Relaxed structures: InAlPAs

In InAlPAs, one In atom in 6 (site 2 of 3) was replaced by Mg or Pb. All runs used one cell of 24 atoms, in which the atoms and the lattice relaxed.

InAlPAs (Pm), relaxed in r2SCAN (VASP):
{"group": "Pm", "cell": {"a": 7.086, "b": 4.085, "c": 10.019, "beta": 90.08}, "sites": [["Al", "1a", 0.0019, 0, 0.2397], ["Al", "1b", 0.4967, 0.5, 0.2537], ["Al", "1b", 0.8408, 0.5, 0.9227], ["As", "1a", 0.3301, 0, 0.6639], ["As", "1a", 0.6707, 0, 0.3277], ["As", "1b", 0.5165, 0.5, 0.0102], ["In", "1a", 0.3247, 0, 0.9234], ["In", "1a", 0.6778, 0, 0.5904], ["In", "1b", 0.1561, 0.5, 0.5682], ["P", "1a", 0.9832, 0, 0.0031], ["P", "1b", 0.1626, 0.5, 0.3113], ["P", "1b", 0.8389, 0.5, 0.6857]]}

InAlPAs (Pm), relaxed in PBEsol (GPAW):
{"group": "Pm", "cell": {"a": 7.07, "b": 4.08, "c": 9.987, "beta": 90.1}, "sites": [["Al", "1a", 0.002, 0, 0.2402], ["Al", "1b", 0.496, 0.5, 0.2545], ["Al", "1b", 0.8415, 0.5, 0.9222], ["As", "1a", 0.3302, 0, 0.6639], ["As", "1a", 0.6705, 0, 0.3284], ["As", "1b", 0.5157, 0.5, 0.0097], ["In", "1a", 0.3246, 0, 0.9234], ["In", "1a", 0.678, 0, 0.5906], ["In", "1b", 0.1563, 0.5, 0.5681], ["P", "1a", 0.9839, 0, 0.0027], ["P", "1b", 0.1621, 0.5, 0.3119], ["P", "1b", 0.8392, 0.5, 0.6844]]}

Mg substituting for In (site 2 of 3) in InAlPAs (Pm), 1 in 6, relaxed in r2SCAN (VASP):
24
Lattice="0 -8.0548 0 7.0859 -4.0274 -0.0263 -0.037 4.0274 10.0842" pbc="T T T"
P 0.102 -8.055 0.052
As 3.422 -6.023 0.098
P 0.118 -4.027 0.052
As 3.422 -2.032 0.098
Al 7.072 -8.055 2.403
Al 0.006 0 2.424
Al 3.557 -6.062 2.549
Al 3.557 -1.992 2.549
P 5.926 -10.07 3.135
P 5.926 -6.04 3.135
As 2.324 -8.055 3.304
As 2.33 -4.027 3.311
In 6.01 -6.079 5.71
In 6.01 -1.976 5.71
Mg 2.198 0 5.866
In 2.231 -4.027 5.951
As 4.622 0 6.649
As 4.723 -4.027 6.689
P 1.143 -1.982 6.932
P 1.143 1.982 6.932
In 4.774 0 9.222
In 4.761 -4.027 9.287
Al 1.08 -2.024 9.289
Al 1.08 2.024 9.289

Mg substituting for In (site 2 of 3) in InAlPAs (Pm), 1 in 6, relaxed in PBEsol (GPAW):
24
Lattice="0 -8.0365 0 7.0723 -4.0183 -0.0314 -0.0443 4.0183 10.0626" pbc="T T T"
P 0.091 -8.037 0.053
As 3.423 -6.006 0.088
P 0.112 -4.018 0.052
As 3.423 -2.031 0.088
Al 7.058 -8.037 2.398
Al 0.004 0 2.424
Al 3.559 -6.045 2.543
Al 3.559 -1.992 2.543
P 5.918 -10.048 3.135
P 5.918 -6.025 3.135
As 2.324 -8.037 3.289
As 2.327 -4.018 3.312
In 5.993 -6.07 5.697
In 5.993 -1.967 5.697
Mg 2.168 0 5.843
In 2.225 -4.018 5.939
As 4.596 0 6.623
As 4.712 -4.018 6.67
P 1.133 -1.983 6.913
P 1.133 1.983 6.913
In 4.76 0 9.186
In 4.745 -4.018 9.262
Al 1.066 -2.022 9.27
Al 1.066 2.022 9.27

Pb substituting for In (site 2 of 3) in InAlPAs (Pm), 1 in 6, relaxed in r2SCAN (VASP):
24
Lattice="0 -8.2167 0 7.0848 -4.1084 -0.0303 -0.043 4.1084 10.132" pbc="T T T"
P 0.136 -4.108 0.048
P 0.071 -8.217 0.075
As 3.441 -6.155 0.073
As 3.441 -2.061 0.073
Al 0.011 -4.108 2.432
Al 7.068 -4.108 2.401
Al 3.61 -6.145 2.515
Al 3.61 -2.072 2.515
As 2.383 -8.217 3.112
P 5.963 -10.266 3.152
P 5.963 -6.168 3.152
As 2.369 -4.108 3.314
In 5.931 -6.21 5.739
In 5.931 -2.007 5.739
Pb 2.046 0 5.91
In 2.34 -4.108 5.967
As 4.796 -4.108 6.727
As 4.627 0 6.687
P 1.053 -2.221 7.03
P 1.053 2.221 7.03
In 4.75 -4.108 9.348
In 4.722 0 9.287
Al 1.073 -2.089 9.396
Al 1.073 2.089 9.396

Pb substituting for In (site 2 of 3) in InAlPAs (Pm), 1 in 6, relaxed in PBEsol (GPAW):
24
Lattice="0 -8.2055 0 7.0701 -4.1028 -0.0232 -0.0329 4.1028 10.0897" pbc="T T T"
P 0.137 -4.103 0.037
P 0.061 -8.206 0.069
As 3.436 -6.153 0.074
As 3.436 -2.053 0.074
Al 0.013 -4.103 2.421
Al 7.047 -4.103 2.405
Al 3.606 -6.137 2.52
Al 3.606 -2.069 2.52
P 5.955 -10.248 3.148
As 2.372 -8.206 3.129
P 5.955 -6.163 3.148
As 2.368 -4.103 3.306
In 5.924 -6.208 5.716
In 5.924 -1.997 5.716
In 2.363 -4.103 5.939
Pb 2.038 0 5.901
As 4.81 -4.103 6.705
As 4.615 0 6.666
P 1.06 -5.978 6.981
P 1.06 -2.228 6.981
In 4.755 -4.103 9.315
In 4.716 0 9.258
Al 1.076 -2.089 9.351
Al 1.076 2.089 9.351
